Relaxed structures: Sc3Pt2Ag3

One point defect at a time was put into Sc3Pt2Ag3: Ag vacancy; Ag-on-Pt antisite; N interstitial. The perfect cell has 24 atoms. Its lattice was held, and the atoms relaxed.

Sc3Pt2Ag3 (P31m), relaxed in r2SCAN:
{"group": "P31m", "cell": {"a": 7.282, "c": 3.284}, "sites": [["Ag", "3c", 0, 0.2242, 0.5], ["Pt", "2b", "1/3", "2/3", 0.4999], ["Sc", "3c", 0, 0.5818, 0]]}

Sc3Pt2Ag3 (P31m), relaxed in PBEsol:
{"group": "P31m", "cell": {"a": 7.217, "c": 3.248}, "sites": [["Ag", "3c", 0, 0.2254, 0.5001], ["Pt", "2b", "1/3", "2/3", 0.4998], ["Sc", "3c", 0, 0.5853, 0]]}

A neutral Ag vacancy in Sc3Pt2Ag3 (P31m), 24-atom cell, relaxed in r2SCAN:
23
Lattice="-3.6412 6.3067 3.2841 -3.6412 -6.3067 3.2841 7.2823 0 3.2841" pbc="T T T"
Ag -0.804 -1.415 1.654
Ag 1.628 -0.011 1.654
Sc -2.165 -3.685 3.275
Sc 1.514 -2.622 3.294
Sc -3.038 0.021 3.272
Sc 4.274 0.032 3.275
Sc 1.501 2.641 3.272
Sc -2.093 3.626 3.29
Pt -0.034 -4.214 4.911
Pt -3.667 -2.092 4.904
Pt 3.666 -2.078 4.911
Ag -0.824 -1.418 4.888
Ag 1.64 0.005 4.888
Pt 3.646 2.13 4.904
Ag -0.808 1.399 5.031
Pt -3.627 2.066 4.959
Pt 0.024 4.174 4.959
Sc 1.52 -2.633 6.543
Sc -3.066 -0.039 6.589
Sc 1.566 2.636 6.589
Ag -0.834 1.444 8.126
Ag -0.811 -1.392 8.235
Ag 1.611 0.007 8.235

A neutral Ag vacancy in Sc3Pt2Ag3 (P31m), 24-atom cell, relaxed in PBEsol:
23
Lattice="-3.6084 6.25 3.2481 -3.6084 -6.25 3.2481 7.2169 0 3.2481" pbc="T T T"
Ag -0.798 -1.417 1.646
Ag 1.626 -0.017 1.646
Sc -2.168 -3.688 3.243
Sc -2.981 0.031 3.234
Sc 4.278 0.033 3.243
Sc 1.463 2.597 3.234
Sc 1.487 -2.576 3.261
Sc -2.089 3.618 3.257
Pt -3.636 -2.07 4.84
Ag -0.824 -1.414 4.839
Ag 1.636 0.006 4.839
Pt 3.61 2.114 4.84
Pt -0.034 -4.177 4.859
Pt 3.635 -2.059 4.859
Pt -3.595 2.049 4.915
Pt 0.024 4.138 4.915
Ag -0.805 1.394 4.983
Sc 1.489 -2.579 6.467
Sc -3.02 -0.045 6.516
Sc 1.549 2.593 6.516
Ag -0.831 1.44 8.023
Ag -0.808 -1.385 8.131
Ag 1.604 0.007 8.131

A neutral Ag-on-Pt antisite in Sc3Pt2Ag3 (P31m), 24-atom cell, relaxed in r2SCAN:
{"group": "R3", "cell": {"a": 12.613, "c": 9.852}, "sites": [["Ag", "3a", 0, 0, 0.1654], ["Ag", "9b", 0.149, 0.4084, 0.1668], ["Ag", "9b", 0.1493, 0.4086, 0.504], ["Ag", "9b", 0.1514, 0.4112, 0.8293], ["Pt", "3a", 0, 0, 0.4933], ["Pt", "3a", 0, 0, 0.8408], ["Pt", "9b", 0.0004, 0.6676, 0.1666], ["Sc", "9b", 0.0528, 0.8622, 0.667], ["Sc", "9b", 0.0589, 0.8568, 0.9956], ["Sc", "9b", 0.06, 0.8585, 0.3374]]}

A neutral Ag-on-Pt antisite in Sc3Pt2Ag3 (P31m), 24-atom cell, relaxed in PBEsol:
{"group": "R3", "cell": {"a": 12.5, "c": 9.744}, "sites": [["Ag", "3a", 0, 0, 0.4988], ["Ag", "9b", 0.1499, 0.4088, 0.4999], ["Ag", "9b", 0.1501, 0.4089, 0.8374], ["Ag", "9b", 0.1519, 0.411, 0.1628], ["Pt", "3a", 0, 0, 0.1737], ["Pt", "3a", 0, 0, 0.8271], ["Pt", "9b", 0.0004, 0.6663, 0.1667], ["Sc", "9b", 0.055, 0.8633, 0.0004], ["Sc", "9b", 0.0609, 0.8582, 0.3295], ["Sc", "9b", 0.0618, 0.8598, 0.6701]]}

A neutral N interstitial in Sc3Pt2Ag3 (P31m), 24-atom cell, relaxed in r2SCAN:
25
Lattice="-3.6412 6.3067 3.2841 -3.6412 -6.3067 3.2841 7.2823 0 3.2841" pbc="T T T"
Ag -0.832 -1.476 1.967
Ag 1.695 -0.017 1.967
Ag -0.778 1.348 2.265
Sc -2.592 -3.942 3.307
Sc 1.499 -2.597 3.323
Sc 4.709 0.274 3.307
Sc -3.091 -0.091 3.398
Sc 1.624 2.632 3.398
Sc -2.174 3.765 3.418
Pt -0.132 -4.165 4.816
Pt 3.672 -1.968 4.816
Ag -0.832 -1.402 5.002
Ag 1.63 0.019 5.002
Ag -0.85 1.473 4.972
Pt -3.739 2.092 5.025
Pt 0.058 4.284 5.025
Pt -3.646 -2.124 5.14
Pt 3.662 2.095 5.14
N 2.736 -4.739 6.607
Sc 1.701 -2.946 6.601
Sc -3.159 0.007 6.63
Sc 1.573 2.739 6.63
Ag -0.793 1.373 7.68
Ag -0.765 -1.454 8.036
Ag 1.642 -0.065 8.036

A neutral N interstitial in Sc3Pt2Ag3 (P31m), 24-atom cell, relaxed in PBEsol:
25
Lattice="-3.6084 6.25 3.2481 -3.6084 -6.25 3.2481 7.2169 0 3.2481" pbc="T T T"
Ag -0.832 -1.466 1.94
Ag 1.686 -0.013 1.94
Ag -0.777 1.346 2.229
Sc -2.553 -3.909 3.273
Sc 1.473 -2.552 3.288
Sc 4.662 0.256 3.273
Sc -3.041 -0.096 3.363
Sc 1.604 2.585 3.363
Sc -2.172 3.762 3.377
Pt -0.122 -4.128 4.76
Pt 3.636 -1.958 4.76
Ag -0.849 1.47 4.918
Ag -0.825 -1.393 4.955
Ag 1.619 0.018 4.955
Pt -3.698 2.074 4.967
Pt 0.053 4.24 4.967
Pt -3.612 -2.113 5.087
Pt 3.635 2.072 5.087
N 2.706 -4.688 6.538
Sc 1.673 -2.898 6.527
Sc -3.1 0.002 6.553
Sc 1.548 2.686 6.553
Ag -0.792 1.372 7.612
Ag -0.762 -1.448 7.949
Ag 1.635 -0.064 7.949
